Orthorhombic FePtPd3Ir3 from first principles

FePtPd3Ir3 was built from FePtPd3Ni3 (Pmm2; itself made from Ni3Fe by substitution) by replacing Ni by Ir.

How was it computed?
VASP relaxed the cell in r2SCAN, with PBE PAW potentials (Fe, Pd, Ir, Pt), a 500 eV cutoff, Gaussian smearing of 0.1 eV. That geometry also served for GAM (VASP). A copy was also relaxed with PBEsol (Quantum ESPRESSO) and the machine-learned potential SevenNet-0.

Computing times, on virtual CPUs of a shared Intel Xeon server
Method | k-points | One run
r2SCAN (VASP) | 10×10×5 | not given
r2SCAN (GPAW) | 10×10×5 | 17 min on 8 CPUs
PBEsol (Quantum ESPRESSO) | 10×10×5 | not given
GAM (VASP) | 10×10×5 | not given
SevenNet-0 | n/a | under 1 s on 1 CPU
PBEsol+DMFT (w2dynamics) | 10×10×4 | not given
One run is the wall time to compute the 8-atom cell from scratch, at fixed geometry with those k-points, plus any analysis of its bands, orbitals and charges, which differs between methods. DMFT's k-points and times are for primitive cells, which can have fewer atoms, and one run covers its bands and all the iterations of its loop.

r2SCAN tends to overstate a metal's moments. GAM is a nonseparable gradient functional of the Minnesota family, made for molecules, including those with transition metals. The density of states is a broadened average over interpolated bands, and can be 20% or more from the value at the Fermi level itself. The spins were started parallel, and another order may lie lower.

Where are the atoms?
The crystal is orthorhombic (Pmm2). Its primitive cell in extended XYZ format, in Å:
8
Lattice="3.8627 0 0 0 3.8601 0 0 0 7.7422" pbc="T T T"
Fe 0 0 0.034
Ir 1.931 1.93 0.025
Ir 1.931 0 1.892
Ir 1.931 1.93 3.83
Pd 0 1.93 1.871
Pd 0 1.93 5.868
Pd 1.931 0 5.861
Pt 0 0 3.845

What does the calculation predict?
Property | r2SCAN | PBEsol | SevenNet-0 | GAM
Formation energy (eV/atom) | 0.047 | 0.070 | 0.095 | n/a
Spin moment per atom (μB) | 0.51 | 0.43 | n/a | 0.56
Volume per atom (Å³) | 14.43 | 14.07 | 14.51 | n/a
Bulk modulus (GPa) | n/a | n/a | 205 | n/a
Density of states at E_F (states/eV per atom) | 0.98 | 1.09 | n/a | 1.16

It has no band gap in r2SCAN, and the states at the Fermi level are mainly Ir d and Pd d. Dynamical mean-field theory (PBEsol+DMFT in w2dynamics; U = 6.6 eV and J = 0.82 eV on Fe d; U = 5.1 eV and J = 0.7 eV on Pd d) describes the paramagnet at 600 K. Such results depend on U and J. The paramagnet is a bad metal, in which d electrons of Fe scatter too strongly to form quasiparticles, so it has no mass enhancement. It has unscreened d moments of up to 2.6 μB.

What is known of its stability?
At 0 K, SevenNet-0 finds no imaginary vibration in a supercell of 32 atoms. In r2SCAN it is unstable against its elements.